Relaxed structures: LiRhGa2

In LiRhGa2, every Ga atom was replaced by Al or In. Each began in the structure of LiRhGa2, and the atoms and the lattice relaxed within its symmetry.

LiRhGa2 (Fm-3m), relaxed in LDA (GPAW):
{"group": "Fm-3m", "cell": {"a": 5.945}, "sites": [["Ga", "8c", 0.25, 0.25, 0.25], ["Li", "4b", 0, 0, 0.5], ["Rh", "4a", 0, 0, 0]]}

LiRhGa2 (Fm-3m), relaxed in vdW-DF-cx (SIESTA):
{"group": "Fm-3m", "cell": {"a": 6.055}, "sites": [["Ga", "8c", 0.25, 0.25, 0.25], ["Li", "4b", 0, 0, 0.5], ["Rh", "4a", 0, 0, 0]]}

LiRhAl2 (Fm-3m), relaxed in LDA (GPAW):
{"group": "Fm-3m", "cell": {"a": 5.943}, "sites": [["Al", "8c", 0.25, 0.25, 0.25], ["Li", "4b", 0, 0, 0.5], ["Rh", "4a", 0, 0, 0]]}

LiRhAl2 (Fm-3m), relaxed in vdW-DF-cx (SIESTA):
{"group": "Fm-3m", "cell": {"a": 6.039}, "sites": [["Al", "8c", 0.25, 0.25, 0.25], ["Li", "4b", 0, 0, 0.5], ["Rh", "4a", 0, 0, 0]]}

LiRhIn2 (Fm-3m), relaxed in LDA (GPAW):
{"group": "Fm-3m", "cell": {"a": 6.363}, "sites": [["In", "8c", 0.25, 0.25, 0.25], ["Li", "4b", 0, 0, 0.5], ["Rh", "4a", 0, 0, 0]]}

LiRhIn2 (Fm-3m), relaxed in vdW-DF-cx (SIESTA):
{"group": "Fm-3m", "cell": {"a": 6.488}, "sites": [["In", "8c", 0.25, 0.25, 0.25], ["Li", "4b", 0, 0, 0.5], ["Rh", "4a", 0, 0, 0]]}

LiRhAl2 (Fm-3m), held on the lattice of LiRhGa2, relaxed in PBEsol (VASP):
{"group": "Fm-3m", "cell": {"a": 5.991}, "sites": [["Al", "8c", 0.25, 0.25, 0.25], ["Li", "4b", 0, 0, 0.5], ["Rh", "4a", 0, 0, 0]]}

LiRhAl2 (Fm-3m), held on the lattice of LiRhGa2, relaxed in LDA (GPAW):
{"group": "Fm-3m", "cell": {"a": 5.945}, "sites": [["Al", "8c", 0.25, 0.25, 0.25], ["Li", "4b", 0, 0, 0.5], ["Rh", "4a", 0, 0, 0]]}

LiRhAl2 (Fm-3m), held on the lattice of LiRhGa2, relaxed in vdW-DF-cx (SIESTA):
{"group": "Fm-3m", "cell": {"a": 6.055}, "sites": [["Al", "8c", 0.25, 0.25, 0.25], ["Li", "4b", 0, 0, 0.5], ["Rh", "4a", 0, 0, 0]]}
